Relaxed structures: Ge3SiO8

In Ge3SiO8, one Ge atom in 6 was replaced by Al, Ga or Sb. All runs used one cell of 24 atoms, in which the atoms and the lattice relaxed.

Al substituting for Ge in Ge3SiO8 (R-3), 1 in 6, spin-polarized, relaxed in r2SCAN (VASP):
24
Lattice="3.2219 5.615 0.0183 3.2584 -5.6361 0.0017 -0.0045 -3.7583 -5.458" pbc="T T T"
O 3.251 -5.64 -5.291
O 0.558 -2.308 -4.561
O 4.926 -3.987 -4.512
O 4.208 0.636 -4.525
O 2.658 -3.329 -3.646
O 4.766 -1.651 -3.645
O 2.248 -0.669 -3.633
O 3.241 -5.631 -2.85
Ge 1.627 -4.697 -2.728
Al -0.002 -1.879 -2.729
Si 3.238 -1.89 -2.719
Ge 1.609 0.928 -2.72
O 3.234 1.852 -2.588
O 4.228 -3.111 -1.805
O 1.71 -2.129 -1.792
O 3.817 -0.45 -1.791
O 2.268 -4.415 -0.913
O 5.917 -1.472 -0.877
O 1.55 0.208 -0.926
O 3.225 1.86 -0.147
Ge 1.629 -2.818 0.001
Si 0 0 0
Ge 3.24 -0.011 0.01
Ge 1.611 2.808 0.009

Al substituting for Ge in Ge3SiO8 (R-3), 1 in 6, spin-polarized, relaxed in PBEsol (VASP):
24
Lattice="3.226 5.6301 0.0215 3.2684 -5.6545 -0.0001 -0.0037 -3.7719 -5.4673" pbc="T T T"
O 3.26 -5.66 -5.295
O 0.557 -2.315 -4.567
O 4.939 -4.005 -4.518
O 4.216 0.636 -4.53
O 2.666 -3.342 -3.654
O 4.776 -1.656 -3.649
O 2.251 -0.675 -3.638
O 3.251 -5.652 -2.855
Ge 1.632 -4.713 -2.734
Al -0.002 -1.886 -2.734
Si 3.245 -1.898 -2.723
Ge 1.611 0.929 -2.723
O 3.24 1.855 -2.591
O 4.24 -3.122 -1.808
O 1.714 -2.14 -1.797
O 3.824 -0.454 -1.792
O 2.275 -4.432 -0.916
O 5.933 -1.481 -0.879
O 1.552 0.208 -0.928
O 3.231 1.864 -0.151
Ge 1.634 -2.827 0
Si 0 0 0
Ge 3.247 -0.012 0.011
Ge 1.613 2.815 0.011

Ga substituting for Ge in Ge3SiO8 (R-3), 1 in 6, spin-polarized, relaxed in r2SCAN (VASP):
24
Lattice="3.2128 5.6333 0.0381 3.2872 -5.6762 0 -0.0069 -3.7881 -5.4954" pbc="T T T"
O 3.273 -5.692 -5.31
O 0.566 -2.342 -4.634
O 4.942 -4.021 -4.517
O 4.216 0.622 -4.541
O 2.66 -3.351 -3.665
O 4.738 -1.668 -3.684
O 2.23 -0.693 -3.64
O 3.254 -5.63 -2.867
Ge 1.64 -4.732 -2.748
Ga -0.003 -1.894 -2.748
Si 3.247 -1.916 -2.729
Ge 1.603 0.923 -2.729
O 3.239 1.799 -2.59
O 4.263 -3.138 -1.817
O 1.755 -2.163 -1.773
O 3.833 -0.48 -1.792
O 2.277 -4.453 -0.916
O 1.551 0.19 -0.94
O 5.927 -1.489 -0.823
O 3.22 1.861 -0.147
Ge 1.644 -2.838 0
Si 0 0 0
Ge 3.25 -0.021 0.019
Ge 1.606 2.817 0.019

Ga substituting for Ge in Ge3SiO8 (R-3), 1 in 6, spin-polarized, relaxed in PBEsol (VASP):
24
Lattice="3.2212 5.6476 0.0391 3.2937 -5.6894 -0.0019 -0.0068 -3.7987 -5.5028" pbc="T T T"
O 3.279 -5.706 -5.314
O 0.565 -2.346 -4.636
O 4.955 -4.033 -4.524
O 4.227 0.626 -4.547
O 2.667 -3.361 -3.672
O 4.751 -1.671 -3.687
O 2.238 -0.695 -3.646
O 3.262 -5.648 -2.873
Ge 1.643 -4.744 -2.752
Ga -0.003 -1.899 -2.751
Si 3.254 -1.92 -2.733
Ge 1.607 0.924 -2.732
O 3.246 1.808 -2.593
O 4.27 -3.145 -1.82
O 1.757 -2.17 -1.779
O 3.841 -0.48 -1.794
O 2.281 -4.466 -0.919
O 1.553 0.192 -0.941
O 5.943 -1.495 -0.83
O 3.229 1.866 -0.152
Ge 1.647 -2.845 -0.001
Si 0 0 0
Ge 3.257 -0.021 0.019
Ge 1.611 2.824 0.02

Sb substituting for Ge in Ge3SiO8 (R-3), 1 in 6, spin-polarized, relaxed in r2SCAN (VASP) (doubtful):
24
Lattice="3.1703 5.7161 0.0855 3.3657 -5.8287 0.0081 -0.0132 -3.8856 -5.591" pbc="T T T"
O 3.329 -5.885 -5.374
O 0.556 -2.436 -4.776
O 4.227 0.596 -4.583
O 4.992 -4.178 -4.517
O 4.695 -1.724 -3.755
O 2.678 -3.436 -3.689
O 2.129 -0.793 -3.645
O 3.283 -5.706 -2.902
Ge 1.676 -4.857 -2.791
Sb -0.007 -1.943 -2.796
Ge 1.579 0.915 -2.753
Si 3.261 -1.999 -2.749
O 3.24 1.708 -2.595
O 4.393 -3.205 -1.853
O 3.845 -0.562 -1.808
O 1.828 -2.274 -1.742
O 1.531 0.179 -0.981
O 2.296 -4.595 -0.915
O 5.967 -1.562 -0.721
O 3.194 1.887 -0.123
Ge 1.683 -2.914 0.004
Ge 3.268 -0.056 0.047
Si 0 0 0
Ge 1.585 2.858 0.043

Sb substituting for Ge in Ge3SiO8 (R-3), 1 in 6, spin-polarized, relaxed in PBEsol (VASP):
24
Lattice="3.1766 5.7319 0.0883 3.3728 -5.8451 0.0077 -0.015 -3.8979 -5.6094" pbc="T T T"
O 3.334 -5.903 -5.392
O 0.553 -2.441 -4.789
O 4.237 0.601 -4.598
O 5.003 -4.195 -4.53
O 4.708 -1.726 -3.765
O 2.685 -3.447 -3.698
O 2.126 -0.803 -3.651
O 3.289 -5.726 -2.911
Ge 1.679 -4.872 -2.801
Si 3.267 -2.006 -2.757
Sb -0.007 -1.949 -2.805
Ge 1.581 0.917 -2.761
O 3.245 1.715 -2.602
O 4.409 -3.208 -1.863
O 3.849 -0.564 -1.815
O 1.827 -2.285 -1.749
O 1.532 0.183 -0.983
O 2.298 -4.612 -0.915
O 5.982 -1.57 -0.725
O 3.2 1.892 -0.122
Ge 1.686 -2.923 0.004
Ge 3.275 -0.057 0.048
Si 0 0 0
Ge 1.588 2.866 0.044
